Relaxed structures: HfZrO4

In HfZrO4, a fraction x of the Hf atoms was replaced by Ti. Every composition used one cell of 12 atoms with 2 of these sites, and the atoms and the lattice relaxed.

TiZrO4 (P4/nbm), unstable to distortion according to a learned potential, relaxed in PBEsol (Quantum ESPRESSO):
{"group": "P4/nbm", "origin": 2, "cell": {"a": 5.06, "c": 4.861}, "sites": [["O", "8m", 0.0561, 0.5561, 0.7544], ["Ti", "2d", 0.25, 0.75, 0.5], ["Zr", "2a", 0.25, 0.25, 0]]}
